Relaxed structures: HfZrVN3

Biaxial strain was applied to HfZrVN3 in the (001) plane. Positive strain is tensile. Indices refer to the conventional cell of the ordered crystal (Imm2). The atoms and the rest of the lattice relaxed, so that the only stress is the imposed one.

HfZrVN3 (Imm2), spin-polarized, relaxed in PBEsol (VASP):
{"group": "Imm2", "cell": {"a": 3.117, "b": 4.432, "c": 9.312}, "sites": [["Hf", "2a", 0, 0, 0.9985], ["N", "2b", 0, 0.5, 0.3388], ["N", "2b", 0, 0.5, 0.6691], ["N", "2b", 0, 0.5, 0.9926], ["V", "2a", 0, 0, 0.3301], ["Zr", "2a", 0, 0, 0.6709]]}

HfZrVN3 (Imm2), -2% biaxial strain in the (001) plane, spin-polarized, relaxed in PBEsol (VASP):
{"group": "Imm2", "cell": {"a": 3.054, "b": 4.344, "c": 9.466}, "sites": [["Hf", "2a", 0, 0, 0.9976], ["N", "2b", 0, 0.5, 0.3398], ["N", "2b", 0, 0.5, 0.6684], ["N", "2b", 0, 0.5, 0.9929], ["V", "2a", 0, 0, 0.3279], ["Zr", "2a", 0, 0, 0.6735]]}

HfZrVN3 (Imm2), -1% biaxial strain in the (001) plane, spin-polarized, relaxed in PBEsol (VASP):
{"group": "Imm2", "cell": {"a": 3.086, "b": 4.388, "c": 9.388}, "sites": [["Hf", "2a", 0, 0, 0.998], ["N", "2b", 0, 0.5, 0.3393], ["N", "2b", 0, 0.5, 0.6689], ["N", "2b", 0, 0.5, 0.9927], ["V", "2a", 0, 0, 0.329], ["Zr", "2a", 0, 0, 0.6721]]}

HfZrVN3 (Imm2), +1% biaxial strain in the (001) plane, spin-polarized, relaxed in PBEsol (VASP):
{"group": "Imm2", "cell": {"a": 3.148, "b": 4.477, "c": 9.245}, "sites": [["Hf", "2a", 0, 0, 0.999], ["N", "2b", 0, 0.5, 0.3383], ["N", "2b", 0, 0.5, 0.6692], ["N", "2b", 0, 0.5, 0.9927], ["V", "2a", 0, 0, 0.3309], ["Zr", "2a", 0, 0, 0.6698]]}

HfZrVN3 (Imm2), +2% biaxial strain in the (001) plane, spin-polarized, relaxed in PBEsol (VASP):
{"group": "Imm2", "cell": {"a": 3.179, "b": 4.521, "c": 9.177}, "sites": [["Hf", "2a", 0, 0, 0.9995], ["N", "2b", 0, 0.5, 0.3379], ["N", "2b", 0, 0.5, 0.6692], ["N", "2b", 0, 0.5, 0.9928], ["V", "2a", 0, 0, 0.3319], ["Zr", "2a", 0, 0, 0.6687]]}

HfZrVN3 (Imm2), +2% biaxial strain in the (001) plane, other dimensions held, spin-polarized, relaxed in PBEsol (VASP):
{"group": "Imm2", "cell": {"a": 3.179, "b": 4.521, "c": 9.312}, "sites": [["Hf", "2a", 0, 0, 0.9987], ["N", "2b", 0, 0.5, 0.3384], ["N", "2b", 0, 0.5, 0.6685], ["N", "2b", 0, 0.5, 0.9933], ["V", "2a", 0, 0, 0.3313], ["Zr", "2a", 0, 0, 0.6698]]}
